Computed properties of MnZn3SeTe3 (Amm2)

The starting structure is that of ZnTe (F-43m), with 1/4 of the Te replaced by Se and 1/4 of the Zn replaced by Mn in one ordered arrangement.

GPAW relaxed the cell in PBEsol, with GPAW's PBE PAW data sets, plane waves to 500 eV, Gaussian smearing of 0.02 eV. That geometry also served for the hybrid HSE06 (VASP). A copy was also relaxed with the machine-learned potential PET-OMat-S.

Computing times, on virtual CPUs of a shared server
Method | k-points | One run
PBEsol (GPAW) | 7×4×4 | 3.1 min on 4 CPUs
TASK (GPAW) | 7×4×4 | 5.2 min on 4 CPUs
HSE06 (VASP) | 4×2×2 | not given
PET-OMat-S | n/a | under 1 s on 1 CPU
One run is the wall time to compute the 8-atom cell from scratch, at fixed geometry with those k-points, plus any analysis of its bands, orbitals and charges, which differs between methods.

Spin-orbit coupling is left out of the properties listed below, though the crystal holds Te. The formation energy's elemental references include antiferromagnetic fcc Mn. In PBEsol, the conduction edge lies off the points of symmetry and was only roughly located, which at times puts the electron mass 10% or more off. The spins were started parallel, and another order may lie lower.

The crystal is orthorhombic, Amm2 (No. 38), with a = 4.256 Å, b = 8.411 Å, c = 11.991 Å. Its sites are Mn 2a (0, 0, 0.2354); Zn 2a (0, 0, 0.7527), 4e (1/2, 0.242, 0.0043); Se 2b (1/2, 0, 0.1215); Te 2b (1/2, 0, 0.6273), 4d (0, 0.248, 0.3772). Mn has 2 Se at 2.53 and 2 Te at 2.69 Å.

Property | Method and value
Band gap (eV) | PBEsol gives 0.49, HSE06 gives 1.92
Formation energy (eV/atom) | PBEsol gives −0.332, PET-OMat-S gives −0.449
Spin moment per atom (μB) | PBEsol gives 0.62, HSE06 gives 0.62
Volume per atom (Å³) | PBEsol gives 26.82, PET-OMat-S gives 28.50
Bulk modulus (GPa) | PET-OMat-S gives 44
Harmonic-mean electron mass (m_e) | PBEsol gives 0.921

In PBEsol the valence edge is mainly Te p and Mn d; the conduction edge is mainly Mn d. In VASP, PBEsol gives a harmonic-mean electron mass of 1.211 m_e. BLYP in the program VASP disagrees on the harmonic-mean electron mass, giving 1.228 m_e.

At 0 K, PET-OMat-S finds no imaginary vibration in a supercell of 16 atoms.